Relaxed structures: HgMn3Se3Te

In HgMn3Se3Te, the spins of the Mn atoms were started parallel, alternating in sign from one plane of Mn to the next, or absent. Indices refer to the conventional cell of the ordered crystal (P3m1). The atoms, the lattice and the sizes of the moments relaxed in each state.

HgMn3Se3Te (P3m1), spins ferromagnetic, relaxed in r2SCAN:
{"group": "P3m1", "cell": {"a": 4.323, "c": 13.887}, "sites": [["Hg", "1c", "2/3", "1/3", 0.5153], ["Mn", "1a", 0, 0, 0.2287], ["Mn", "1a", 0, 0, 0.7569], ["Mn", "1c", "2/3", "1/3", 0.9935], ["Se", "1a", 0, 0, 0.9422], ["Se", "1c", "2/3", "1/3", 0.1788], ["Se", "1c", "2/3", "1/3", 0.7075], ["Te", "1a", 0, 0, 0.4272]]}

HgMn3Se3Te (P3m1), spins ferromagnetic, relaxed in PBEsol:
{"group": "P3m1", "cell": {"a": 4.271, "c": 13.581}, "sites": [["Hg", "1c", "2/3", "1/3", 0.516], ["Mn", "1a", 0, 0, 0.2254], ["Mn", "1a", 0, 0, 0.7577], ["Mn", "1c", "2/3", "1/3", 0.9929], ["Se", "1a", 0, 0, 0.9442], ["Se", "1c", "2/3", "1/3", 0.1797], ["Se", "1c", "2/3", "1/3", 0.7103], ["Te", "1a", 0, 0, 0.4238]]}

HgMn3Se3Te (P3m1), spins ferromagnetic, relaxed in r2SCAN+rVV10:
{"group": "P3m1", "cell": {"a": 4.301, "c": 13.802}, "sites": [["Hg", "1c", "2/3", "1/3", 0.5156], ["Mn", "1a", 0, 0, 0.2283], ["Mn", "1a", 0, 0, 0.7567], ["Mn", "1c", "2/3", "1/3", 0.9934], ["Se", "1a", 0, 0, 0.9423], ["Se", "1c", "2/3", "1/3", 0.179], ["Se", "1c", "2/3", "1/3", 0.7078], ["Te", "1a", 0, 0, 0.4269]]}

HgMn3Se3Te (started in P3m1), spins alternating (11-20) planes, relaxed in r2SCAN:
{"group": "Pm", "cell": {"a": 7.386, "b": 4.295, "c": 13.868, "beta": 90.05}, "sites": [["Hg", "1a", 0.6705, 0, 0.5164], ["Hg", "1b", 0.1705, 0.5, 0.5163], ["Mn", "1a", 0.0012, 0, 0.2277], ["Mn", "1a", 0.6613, 0, 0.9942], ["Mn", "1a", 0.9998, 0, 0.7588], ["Mn", "1b", 0.1613, 0.5, 0.9942], ["Mn", "1b", 0.4998, 0.5, 0.7589], ["Mn", "1b", 0.5012, 0.5, 0.2278], ["Se", "1a", 0.6666, 0, 0.1776], ["Se", "1a", 0.6672, 0, 0.7079], ["Se", "1a", 0.9955, 0, 0.9424], ["Se", "1b", 0.1666, 0.5, 0.1776], ["Se", "1b", 0.1672, 0.5, 0.7079], ["Se", "1b", 0.4955, 0.5, 0.9424], ["Te", "1a", 0.0046, 0, 0.4249], ["Te", "1b", 0.5047, 0.5, 0.425]]}

HgMn3Se3Te (started in P3m1), spins alternating (11-20) planes, relaxed in PBEsol:
{"group": "Cm", "cell": {"a": 7.208, "b": 4.217, "c": 13.524, "beta": 90.14}, "sites": [["Hg", "2a", 0.3273, 0, 0.4824], ["Mn", "2a", 0.3484, 0, 0.0052], ["Mn", "2a", 0.494, 0.5, 0.7773], ["Mn", "2a", 0.4983, 0.5, 0.2379], ["Se", "2a", 0.0132, 0, 0.0548], ["Se", "2a", 0.33, 0, 0.8223], ["Se", "2a", 0.3301, 0, 0.2888], ["Te", "2a", 0.492, 0.5, 0.5812]]}

HgMn3Se3Te (started in P3m1), spins alternating (11-20) planes, relaxed in r2SCAN+rVV10:
{"group": "Cm", "cell": {"a": 7.338, "b": 4.272, "c": 13.792, "beta": 90.06}, "sites": [["Hg", "2a", 0.3292, 0, 0.4832], ["Mn", "2a", 0.3396, 0, 0.0059], ["Mn", "2a", 0.4986, 0.5, 0.7725], ["Mn", "2a", 0.5, 0.5, 0.2412], ["Se", "2a", 0.0051, 0, 0.0575], ["Se", "2a", 0.3327, 0, 0.2918], ["Se", "2a", 0.3333, 0, 0.8224], ["Te", "2a", 0.4948, 0.5, 0.5755]]}

HgMn3Se3Te (P3m1), no spin, relaxed in r2SCAN:
{"group": "P3m1", "cell": {"a": 3.759, "c": 15.069}, "sites": [["Hg", "1c", "2/3", "1/3", 0.5296], ["Mn", "1a", 0, 0, 0.1518], ["Mn", "1a", 0, 0, 0.8155], ["Mn", "1c", "2/3", "1/3", 0.0241], ["Se", "1a", 0, 0, 0.9698], ["Se", "1c", "2/3", "1/3", 0.1711], ["Se", "1c", "2/3", "1/3", 0.7629], ["Te", "1a", 0, 0, 0.3253]]}

HgMn3Se3Te (P3m1), no spin, relaxed in PBEsol:
{"group": "P3m1", "cell": {"a": 3.712, "c": 14.182}, "sites": [["Hg", "1c", "2/3", "1/3", 0.5277], ["Mn", "1a", 0, 0, 0.1519], ["Mn", "1a", 0, 0, 0.805], ["Mn", "1c", "2/3", "1/3", 0.0266], ["Se", "1a", 0, 0, 0.9678], ["Se", "1c", "2/3", "1/3", 0.1828], ["Se", "1c", "2/3", "1/3", 0.7477], ["Te", "1a", 0, 0, 0.3405]]}

HgMn3Se3Te (P3m1), no spin, relaxed in r2SCAN+rVV10:
{"group": "P3m1", "cell": {"a": 3.729, "c": 14.615}, "sites": [["Hg", "1c", "2/3", "1/3", 0.5307], ["Mn", "1a", 0, 0, 0.1536], ["Mn", "1a", 0, 0, 0.8082], ["Mn", "1c", "2/3", "1/3", 0.0256], ["Se", "1a", 0, 0, 0.9668], ["Se", "1c", "2/3", "1/3", 0.1772], ["Se", "1c", "2/3", "1/3", 0.7534], ["Te", "1a", 0, 0, 0.3345]]}
